Relaxed structures: CdHg3S2Te2

In CdHg3S2Te2, every Cd atom was replaced by Mg or Pb. Each began in the structure of CdHg3S2Te2, and the atoms and the lattice relaxed within its symmetry.

CdHg3S2Te2 (Amm2), relaxed in LDA (CP2K):
{"group": "Amm2", "cell": {"a": 4.352, "b": 8.706, "c": 12.256}, "sites": [["Cd", "2a", 0, 0, 0.9848], ["Hg", "2a", 0, 0, 0.4858], ["Hg", "4e", 0.5, 0.2492, 0.2645], ["S", "4d", 0, 0.2499, 0.8755], ["Te", "2b", 0.5, 0, 0.1241], ["Te", "2b", 0.5, 0, 0.6254]]}

MgHg3S2Te2 (Amm2), relaxed in PBEsol (our DFT code):
{"group": "Amm2", "cell": {"a": 4.372, "b": 8.736, "c": 12.225}, "sites": [["Hg", "2a", 0, 0, 0.489], ["Hg", "4e", 0.5, 0.2449, 0.2643], ["Mg", "2a", 0, 0, 0.9789], ["S", "4d", 0, 0.2481, 0.878], ["Te", "2b", 0.5, 0, 0.1194], ["Te", "2b", 0.5, 0, 0.628]]}

MgHg3S2Te2 (Amm2), relaxed in r2SCANh (our DFT code):
{"group": "Amm2", "cell": {"a": 4.406, "b": 8.773, "c": 12.266}, "sites": [["Hg", "2a", 0, 0, 0.4883], ["Hg", "4e", 0.5, 0.2456, 0.2638], ["Mg", "2a", 0, 0, 0.9807], ["S", "4d", 0, 0.2452, 0.8785], ["Te", "2b", 0.5, 0, 0.12], ["Te", "2b", 0.5, 0, 0.6265]]}

MgHg3S2Te2 (Amm2), relaxed in HSE06 (our DFT code):
{"group": "Amm2", "cell": {"a": 4.408, "b": 8.779, "c": 12.32}, "sites": [["Hg", "2a", 0, 0, 0.4888], ["Hg", "4e", 0.5, 0.2459, 0.2635], ["Mg", "2a", 0, 0, 0.9806], ["S", "4d", 0, 0.2459, 0.8784], ["Te", "2b", 0.5, 0, 0.1201], ["Te", "2b", 0.5, 0, 0.6267]]}

PbHg3S2Te2 (Amm2), relaxed in PBEsol (our DFT code):
{"group": "Amm2", "cell": {"a": 4.374, "b": 9.777, "c": 11.244}, "sites": [["Hg", "2a", 0, 0, 0.5172], ["Hg", "4e", 0.5, 0.2153, 0.2646], ["Pb", "2a", 0, 0, 0.9133], ["S", "4d", 0, 0.2086, 0.3831], ["Te", "2b", 0.5, 0, 0.1005], ["Te", "2b", 0.5, 0, 0.6736]]}

PbHg3S2Te2 (Amm2), relaxed in r2SCANh (our DFT code):
{"group": "Amm2", "cell": {"a": 4.401, "b": 9.819, "c": 11.433}, "sites": [["Hg", "2a", 0, 0, 0.5165], ["Hg", "4e", 0.5, 0.2159, 0.2647], ["Pb", "2a", 0, 0, 0.9184], ["S", "4d", 0, 0.2081, 0.3817], ["Te", "2b", 0.5, 0, 0.1024], ["Te", "2b", 0.5, 0, 0.6698]]}

PbHg3S2Te2 (Amm2), relaxed in HSE06 (our DFT code):
{"group": "Amm2", "cell": {"a": 4.401, "b": 9.822, "c": 11.5}, "sites": [["Hg", "2a", 0, 0, 0.5156], ["Hg", "4e", 0.5, 0.2169, 0.2646], ["Pb", "2a", 0, 0, 0.9203], ["S", "4d", 0, 0.2081, 0.3811], ["Te", "2b", 0.5, 0, 0.1036], ["Te", "2b", 0.5, 0, 0.6692]]}

PbHg3S2Te2 (Amm2), relaxed in LDA (CP2K):
{"group": "Amm2", "cell": {"a": 4.336, "b": 9.697, "c": 11.128}, "sites": [["Hg", "2a", 0, 0, 0.5164], ["Hg", "4e", 0.5, 0.2165, 0.2644], ["Pb", "2a", 0, 0, 0.9147], ["S", "4d", 0, 0.2099, 0.3837], ["Te", "2b", 0.5, 0, 0.099], ["Te", "2b", 0.5, 0, 0.6736]]}

MgHg3S2Te2 (Amm2), held on the lattice of CdHg3S2Te2, relaxed in r2SCAN (our DFT code):
{"group": "Amm2", "cell": {"a": 4.43, "b": 8.852, "c": 12.425}, "sites": [["Hg", "2a", 0, 0, 0.4881], ["Hg", "4e", 0.5, 0.2457, 0.2635], ["Mg", "2a", 0, 0, 0.9808], ["S", "4d", 0, 0.2446, 0.8787], ["Te", "2b", 0.5, 0, 0.1202], ["Te", "2b", 0.5, 0, 0.6264]]}

MgHg3S2Te2 (Amm2), held on the lattice of CdHg3S2Te2, relaxed in PBEsol (our DFT code):
{"group": "Amm2", "cell": {"a": 4.382, "b": 8.759, "c": 12.337}, "sites": [["Hg", "2a", 0, 0, 0.4887], ["Hg", "4e", 0.5, 0.2454, 0.264], ["Mg", "2a", 0, 0, 0.9795], ["S", "4d", 0, 0.2479, 0.878], ["Te", "2b", 0.5, 0, 0.1201], ["Te", "2b", 0.5, 0, 0.6276]]}

MgHg3S2Te2 (Amm2), held on the lattice of CdHg3S2Te2, relaxed in r2SCANh (our DFT code):
{"group": "Amm2", "cell": {"a": 4.425, "b": 8.857, "c": 12.289}, "sites": [["Hg", "2a", 0, 0, 0.488], ["Hg", "4e", 0.5, 0.2459, 0.2633], ["Mg", "2a", 0, 0, 0.9806], ["S", "4d", 0, 0.245, 0.8788], ["Te", "2b", 0.5, 0, 0.1207], ["Te", "2b", 0.5, 0, 0.6265]]}

MgHg3S2Te2 (Amm2), held on the lattice of CdHg3S2Te2, relaxed in HSE06 (our DFT code):
{"group": "Amm2", "cell": {"a": 4.429, "b": 8.862, "c": 12.359}, "sites": [["Hg", "2a", 0, 0, 0.4886], ["Hg", "4e", 0.5, 0.2462, 0.263], ["Mg", "2a", 0, 0, 0.9806], ["S", "4d", 0, 0.2457, 0.8786], ["Te", "2b", 0.5, 0, 0.1208], ["Te", "2b", 0.5, 0, 0.6267]]}
